Relaxed structures: SrGe2

In SrGe2, one Sr atom in 8 (9-fold site) was replaced by Ca, Ba or La. All runs used one cell of 24 atoms, in which the atoms and the lattice relaxed.

SrGe2 (Pnma), relaxed in r2SCAN:
{"group": "Pnma", "cell": {"a": 8.775, "b": 6.592, "c": 11.241}, "sites": [["Ge", "4c", 0.0636, 0.75, 0.0891], ["Ge", "4c", 0.1994, 0.25, 0.4537], ["Ge", "8d", 0.1968, 0.0577, 0.6487], ["Sr", "4c", 0.0142, 0.25, 0.1967], ["Sr", "4c", 0.1509, 0.75, 0.4068]]}

SrGe2 (Pnma), relaxed in r2SCAN+D3(BJ)-ATM+SOC:
{"group": "Pnma", "cell": {"a": 8.701, "b": 6.559, "c": 11.181}, "sites": [["Ge", "4c", 0.0622, 0.75, 0.0894], ["Ge", "4c", 0.1989, 0.25, 0.4534], ["Ge", "8d", 0.1964, 0.0571, 0.6489], ["Sr", "4c", 0.0146, 0.25, 0.1968], ["Sr", "4c", 0.1524, 0.75, 0.4068]]}

Ca substituting for Sr (9-fold site) in SrGe2 (Pnma), 1 in 8, relaxed in r2SCAN:
24
Lattice="0 -6.5644 0 -8.7007 0 0.0065 0.0084 0 -11.1932" pbc="T T T"
Ge -6.048 -1.641 -10.702
Sr -5.661 -4.923 -10.152
Ge -0.528 -4.923 -10.214
Ge -2.623 -6.19 -9.538
Ge -2.623 -3.657 -9.538
Sr -0.091 -1.641 -8.986
Sr -4.472 -1.641 -7.817
Ge -6.956 -6.185 -7.219
Ge -6.956 -3.661 -7.219
Sr -1.325 -4.923 -6.619
Ge -4.851 -4.923 -6.526
Ge -1.758 -1.641 -6.102
Ge -6.92 -4.923 -5.021
Ge -3.872 -1.641 -4.619
Sr -7.422 -1.641 -4.547
Ge -1.791 -2.918 -3.915
Ge -1.791 -0.364 -3.915
Ca -4.235 -4.923 -3.363
Sr -8.579 -4.923 -2.212
Ge -6.021 -2.912 -1.7
Ge -6.021 -0.37 -1.7
Ge -8.128 -1.641 -1.028
Sr -3.009 -1.641 -1.049
Ge -2.626 -4.923 -0.538

Ca substituting for Sr (9-fold site) in SrGe2 (Pnma), 1 in 8, relaxed in PBEsol:
24
Lattice="0 -6.4701 0 -8.5909 0 0.0109 0.0142 0 -10.9626" pbc="T T T"
Ge -5.938 -1.618 -10.456
Sr -5.592 -4.853 -9.944
Ge -0.497 -4.853 -9.947
Ge -2.62 -6.125 -9.312
Ge -2.62 -3.58 -9.312
Sr -0.101 -1.618 -8.838
Sr -4.433 -1.618 -7.617
Ge -6.898 -6.119 -7.097
Ge -6.898 -3.586 -7.097
Sr -1.31 -4.853 -6.475
Ge -4.764 -4.853 -6.438
Ge -1.714 -1.618 -6.006
Ge -6.846 -4.853 -4.887
Sr -7.327 -1.618 -4.461
Ge -3.847 -1.618 -4.462
Ge -1.733 -2.9 -3.808
Ge -1.733 -0.335 -3.808
Ca -4.156 -4.853 -3.321
Sr -8.451 -4.853 -2.121
Ge -5.911 -2.894 -1.695
Ge -5.911 -0.341 -1.695
Ge -8.044 -1.618 -1.051
Sr -2.961 -1.618 -1.016
Ge -2.617 -4.853 -0.554

Ca substituting for Sr (9-fold site) in SrGe2 (Pnma), 1 in 8, relaxed in r2SCAN+D3(BJ)-ATM+SOC:
24
Lattice="0 -6.5291 0 -8.6354 0 0.0068 0.0088 0 -11.1296" pbc="T T T"
Ge -5.997 -1.632 -10.637
Ge -0.515 -4.897 -10.152
Sr -5.63 -4.897 -10.092
Ge -2.607 -6.16 -9.482
Ge -2.607 -3.633 -9.482
Sr -0.092 -1.632 -8.935
Sr -4.441 -1.632 -7.771
Ge -6.907 -6.156 -7.18
Ge -6.907 -3.637 -7.18
Sr -1.323 -4.897 -6.583
Ge -4.804 -4.897 -6.493
Ge -1.741 -1.632 -6.072
Ge -6.87 -4.897 -4.988
Ge -3.854 -1.632 -4.587
Sr -7.359 -1.632 -4.52
Ge -1.774 -2.907 -3.891
Ge -1.774 -0.358 -3.891
Ca -4.199 -4.897 -3.343
Sr -8.511 -4.897 -2.198
Ge -5.97 -2.901 -1.693
Ge -5.97 -0.364 -1.693
Ge -8.076 -1.632 -1.027
Sr -2.975 -1.632 -1.042
Ge -2.612 -4.897 -0.54

Ba substituting for Sr (9-fold site) in SrGe2 (Pnma), 1 in 8, relaxed in r2SCAN:
24
Lattice="0 -6.619 0 -8.8792 0 -0.0089 -0.0115 0 -11.2938" pbc="T T T"
Ge -6.255 -1.655 -10.749
Ge -0.601 -4.964 -10.265
Sr -5.778 -4.964 -10.246
Ge -2.71 -6.232 -9.597
Ge -2.71 -3.696 -9.597
Sr -0.164 -1.655 -9.081
Sr -4.569 -1.655 -7.845
Ge -7.169 -6.238 -7.376
Ge -7.169 -3.69 -7.376
Ge -5.068 -4.964 -6.731
Sr -1.311 -4.964 -6.722
Ge -1.743 -1.655 -6.183
Ge -7.149 -4.964 -5.189
Sr -7.523 -1.655 -4.606
Ge -3.781 -1.655 -4.619
Ge -1.664 -2.916 -3.986
Ge -1.664 -0.393 -3.986
Ba -4.304 -4.964 -3.471
Sr -8.756 -4.964 -2.205
Ge -6.233 -2.921 -1.65
Ge -6.233 -0.389 -1.65
Ge -8.331 -1.655 -0.974
Sr -3.139 -1.655 -1.033
Ge -2.664 -4.964 -0.496

Ba substituting for Sr (9-fold site) in SrGe2 (Pnma), 1 in 8, relaxed in PBEsol:
24
Lattice="0 -6.5316 0 -8.7335 0 -0.0148 -0.0191 0 -11.0589" pbc="T T T"
Ge -6.141 -1.633 -10.506
Sr -5.706 -4.899 -10.055
Ge -0.566 -4.899 -10
Ge -2.704 -6.171 -9.366
Ge -2.704 -3.626 -9.366
Sr -0.19 -1.633 -8.927
Sr -4.519 -1.633 -7.649
Ge -7.087 -6.178 -7.258
Ge -7.087 -3.619 -7.258
Ge -4.958 -4.899 -6.653
Sr -1.315 -4.899 -6.567
Ge -1.696 -1.633 -6.072
Ge -7.063 -4.899 -5.06
Sr -7.383 -1.633 -4.523
Ge -3.753 -1.633 -4.469
Ge -1.611 -2.9 -3.864
Ge -1.611 -0.366 -3.864
Ba -4.217 -4.899 -3.443
Sr -8.592 -4.899 -2.135
Ge -6.094 -2.903 -1.654
Ge -6.094 -0.363 -1.654
Ge -8.223 -1.633 -1.025
Sr -3.072 -1.633 -1.005
Ge -2.645 -4.899 -0.512

Ba substituting for Sr (9-fold site) in SrGe2 (Pnma), 1 in 8, relaxed in r2SCAN+D3(BJ)-ATM+SOC:
24
Lattice="0 -6.5886 0 -8.7929 0 -0.0092 -0.0119 0 -11.2367" pbc="T T T"
Ge -6.19 -1.647 -10.69
Sr -5.74 -4.941 -10.197
Ge -0.58 -4.941 -10.208
Ge -2.688 -6.207 -9.547
Ge -2.688 -3.676 -9.547
Sr -0.166 -1.647 -9.033
Sr -4.528 -1.647 -7.808
Ge -7.103 -6.213 -7.34
Ge -7.103 -3.67 -7.34
Ge -5.004 -4.941 -6.702
Sr -1.32 -4.941 -6.688
Ge -1.722 -1.647 -6.155
Ge -7.086 -4.941 -5.158
Sr -7.428 -1.647 -4.583
Ge -3.759 -1.647 -4.592
Ge -1.644 -2.906 -3.963
Ge -1.644 -0.389 -3.963
Ba -4.259 -4.941 -3.453
Sr -8.668 -4.941 -2.197
Ge -6.169 -2.91 -1.643
Ge -6.169 -0.384 -1.643
Ge -8.265 -1.647 -0.974
Sr -3.09 -1.647 -1.029
Ge -2.642 -4.941 -0.497

La substituting for Sr (9-fold site) in SrGe2 (Pnma), 1 in 8, relaxed in r2SCAN:
24
Lattice="0 -6.5916 0 -8.6532 0 -0.0103 -0.0131 0 -11.2054" pbc="T T T"
Ge -6.036 -1.648 -10.717
Sr -5.655 -4.944 -10.185
Ge -0.529 -4.944 -10.237
Ge -2.617 -6.21 -9.542
Ge -2.617 -3.677 -9.542
Sr -0.112 -1.648 -8.978
Sr -4.463 -1.648 -7.859
Ge -6.935 -6.214 -7.253
Ge -6.935 -3.674 -7.253
Ge -4.839 -4.944 -6.577
Sr -1.333 -4.944 -6.622
Ge -1.767 -1.648 -6.131
Ge -6.911 -4.944 -5.05
Sr -7.382 -1.648 -4.553
Ge -3.872 -1.648 -4.614
Ge -1.782 -2.938 -3.935
Ge -1.782 -0.358 -3.935
La -4.248 -4.944 -3.323
Sr -8.539 -4.944 -2.253
Ge -5.982 -2.939 -1.705
Ge -5.982 -0.357 -1.705
Ge -8.085 -1.648 -1.05
Sr -2.973 -1.648 -1.022
Ge -2.618 -4.944 -0.547

La substituting for Sr (9-fold site) in SrGe2 (Pnma), 1 in 8, relaxed in PBEsol:
24
Lattice="0 -6.499 0 -8.5475 0 -0.0083 -0.0107 0 -10.971" pbc="T T T"
Ge -5.937 -1.625 -10.463
Sr -5.587 -4.874 -9.973
Ge -0.5 -4.874 -9.961
Ge -2.618 -6.147 -9.313
Ge -2.618 -3.602 -9.313
Sr -0.129 -1.625 -8.826
Sr -4.427 -1.625 -7.652
Ge -6.883 -6.149 -7.134
Ge -6.883 -3.599 -7.134
Ge -4.756 -4.874 -6.496
Sr -1.312 -4.874 -6.481
Ge -1.721 -1.625 -6.035
Ge -6.842 -4.874 -4.919
Sr -7.287 -1.625 -4.468
Ge -3.847 -1.625 -4.444
Ge -1.72 -2.918 -3.831
Ge -1.72 -0.331 -3.831
La -4.169 -4.874 -3.294
Sr -8.417 -4.874 -2.167
Ge -5.882 -2.918 -1.697
Ge -5.882 -0.331 -1.697
Ge -8.012 -1.625 -1.069
Sr -2.935 -1.625 -0.994
Ge -2.613 -4.874 -0.563

La substituting for Sr (9-fold site) in SrGe2 (Pnma), 1 in 8, relaxed in r2SCAN+D3(BJ)-ATM+SOC:
24
Lattice="0 -6.5558 0 -8.5959 0 -0.0109 -0.0139 0 -11.1442" pbc="T T T"
Ge -5.992 -1.639 -10.653
Ge -0.521 -4.917 -10.175
Sr -5.629 -4.917 -10.126
Ge -2.607 -6.181 -9.488
Ge -2.607 -3.653 -9.488
Sr -0.116 -1.639 -8.932
Sr -4.436 -1.639 -7.81
Ge -6.896 -6.184 -7.218
Ge -6.896 -3.649 -7.218
Sr -1.333 -4.917 -6.591
Ge -4.803 -4.917 -6.548
Ge -1.746 -1.639 -6.103
Ge -6.874 -4.917 -5.021
Ge -3.85 -1.639 -4.58
Sr -7.323 -1.639 -4.528
Ge -1.759 -2.927 -3.914
Ge -1.759 -0.351 -3.914
La -4.217 -4.917 -3.313
Sr -8.48 -4.917 -2.239
Ge -5.94 -2.926 -1.696
Ge -5.94 -0.351 -1.696
Ge -8.041 -1.639 -1.046
Sr -2.944 -1.639 -1.019
Ge -2.606 -4.917 -0.547
